Relaxed structures: GeSiO4

In GeSiO4, a fraction x of the Ge atoms was replaced by Sn. Every composition used one cell of 12 atoms with 2 of these sites, and the atoms and the lattice relaxed.

SnGeSi2O8 (P3), unstable to distortion according to a learned potential, relaxed in r2SCAN (VASP):
{"group": "P3", "cell": {"a": 5.228, "c": 9.196}, "sites": [["Ge", "1c", "2/3", "1/3", 0.0761], ["O", "1a", 0, 0, 0.7268], ["O", "1c", "2/3", "1/3", 0.263], ["O", "3d", 0.3333, 0.2056, 0.4945], ["O", "3d", 0.3567, 0.0195, 0.0088], ["Si", "1a", 0, 0, 0.5523], ["Si", "1c", "2/3", "1/3", 0.4375], ["Sn", "1a", 0, 0, 0.9344]]}
